Relaxed structures: LaCoIn5

In LaCoIn5, one Co atom in 4 was replaced by Mn, Fe or Pd. All runs used one cell of 28 atoms, in which the atoms and the lattice relaxed.

Mn substituting for Co in LaCoIn5 (P4/mmm), 1 in 4, spin-polarized, relaxed in r2SCAN (doubtful):
{"group": "I4/mmm", "cell": {"a": 9.389, "c": 15.257}, "sites": [["Co", "2b", 0, 0, 0.5], ["Co", "4c", 0, 0.5, 0], ["In", "8f", 0.25, 0.25, 0.25], ["In", "16n", 0, 0.2495, 0.4057], ["In", "16n", 0, 0.2571, 0.095], ["La", "4d", 0, 0.5, 0.25], ["La", "4e", 0, 0, 0.2479], ["Mn", "2a", 0, 0, 0]]}

Mn substituting for Co in LaCoIn5 (P4/mmm), 1 in 4, spin-polarized, relaxed in PBEsol:
{"group": "I4/mmm", "cell": {"a": 9.227, "c": 15.14}, "sites": [["Co", "2b", 0, 0, 0.5], ["Co", "4c", 0, 0.5, 0], ["In", "8f", 0.25, 0.25, 0.25], ["In", "16n", 0, 0.2501, 0.4058], ["In", "16n", 0, 0.2542, 0.0949], ["La", "4d", 0, 0.5, 0.25], ["La", "4e", 0, 0, 0.2492], ["Mn", "2a", 0, 0, 0]]}

Fe substituting for Co in LaCoIn5 (P4/mmm), 1 in 4, spin-polarized, relaxed in r2SCAN (doubtful):
{"group": "I4/mmm", "cell": {"a": 9.331, "c": 15.299}, "sites": [["Co", "2b", 0, 0, 0.5], ["Co", "4c", 0, 0.5, 0], ["Fe", "2a", 0, 0, 0], ["In", "8f", 0.25, 0.25, 0.25], ["In", "16n", 0, 0.25, 0.4065], ["In", "16n", 0, 0.2533, 0.0944], ["La", "4d", 0, 0.5, 0.25], ["La", "4e", 0, 0, 0.2509]]}

Fe substituting for Co in LaCoIn5 (P4/mmm), 1 in 4, spin-polarized, relaxed in PBEsol:
{"group": "I4/mmm", "cell": {"a": 9.187, "c": 15.144}, "sites": [["Co", "2b", 0, 0, 0.5], ["Co", "4c", 0, 0.5, 0], ["Fe", "2a", 0, 0, 0], ["In", "8f", 0.25, 0.25, 0.25], ["In", "16n", 0, 0.2504, 0.4061], ["In", "16n", 0, 0.2504, 0.0942], ["La", "4d", 0, 0.5, 0.25], ["La", "4e", 0, 0, 0.2503]]}

Pd substituting for Co in LaCoIn5 (P4/mmm), 1 in 4, relaxed in r2SCAN:
{"group": "I4/mmm", "cell": {"a": 9.331, "c": 15.288}, "sites": [["Co", "2b", 0, 0, 0.5], ["Co", "4c", 0, 0.5, 0], ["In", "8f", 0.25, 0.25, 0.25], ["In", "16n", 0, 0.2485, 0.4064], ["In", "16n", 0, 0.2576, 0.0949], ["La", "4d", 0, 0.5, 0.25], ["La", "4e", 0, 0, 0.2482], ["Pd", "2a", 0, 0, 0]]}

Pd substituting for Co in LaCoIn5 (P4/mmm), 1 in 4, relaxed in PBEsol:
{"group": "I4/mmm", "cell": {"a": 9.239, "c": 15.127}, "sites": [["Co", "2b", 0, 0, 0.5], ["Co", "4c", 0, 0.5, 0], ["In", "8f", 0.25, 0.25, 0.25], ["In", "16n", 0, 0.2485, 0.4058], ["In", "16n", 0, 0.2574, 0.0957], ["La", "4d", 0, 0.5, 0.25], ["La", "4e", 0, 0, 0.2484], ["Pd", "2a", 0, 0, 0]]}
